SrGe4 (I4/mmm)

This crystal was modelled from SrGa4 (I4/mmm) by replacing Ga by Ge.

Method
We optimised the atoms and lattice with plane-wave PBEsol, keeping the symmetry. For comparison we relaxed it with the machine-learned potential MACE-MPA-0.

Computing times, on virtual CPUs of a shared Intel Xeon (Granite Rapids) server
Method | k-points | One run
PBEsol | 8×8×8 | 16 s on 1 CPU
r2SCAN | 8×8×8 | 27 s on 1 CPU
MACE-MPA-0 | n/a | under 1 s on 1 CPU
One run is the wall time to compute the 5-atom cell from scratch, at fixed geometry with those k-points, plus any analysis of its bands, orbitals and charges, which differs between methods.

The cell's proportions changed by 27% as it relaxed. The plasma energy is the unscreened one, from the bands' slopes on the Fermi surface, which was sampled on a fine grid of its own, and not on the k-mesh. It is not the plasmon's energy, which is shifted by transitions between bands. Among metals that have been measured, Drude fits to optical data mostly come within 10% of such values for simple and noble metals. They are up to about 40% lower for transition metals and their compounds, and lower still for strongly correlated ones. The mean over directions is a root mean square, and can be far from the value in any one direction: here the values in the basal plane and along c differ by a factor of up to 2.6. The product ρλ of resistivity and mean free path follows from the Fermi surface alone, which was sampled on a fine grid of its own, and not on the k-mesh. It assumes one mean free path λ for all electrons, and gives neither ρ nor λ by itself. The smaller it is, the less resistivity a thin film's or wire's surfaces add. As a guide to real films it is rough: among metals that have been measured, fits to resistivity against thickness match it for some, and are larger for most, at times tenfold. The mean over directions is a harmonic one, and can be far from the value in any one direction: here the values in the basal plane and along c differ by a factor of up to 3.6.

Structure
The crystal is tetragonal (I4/mmm). Its primitive cell in extended XYZ format, in Å:
5
Lattice="-4.8806 0 0 0 4.8806 0 2.4403 -2.4403 -4.6663" pbc="T T T"
Ge 0 0 -3.36
Ge -2.44 0 -2.333
Ge 0 2.44 -2.333
Ge -2.44 2.44 -1.306
Sr 0 0 0

Properties
Property | Method and value
Formation energy (eV/atom) | PBEsol gives −0.242, MACE-MPA-0 gives −0.211
Volume per atom (Å³) | PBEsol gives 22.23, MACE-MPA-0 gives 23.34
Drude plasma energy (mean over directions), in eV | PBEsol gives 6.45
Resistivity times mean free path, ρλ (mean over directions), in 10⁻¹⁶ Ω m² | PBEsol gives 11.4

It has no band gap in PBEsol, and the states at the Fermi level are mainly Ge p and Ge s.

Stability
At 0 K, PBEsol finds an imaginary vibration in a supercell of 135 atoms, which may only come from too few k-points.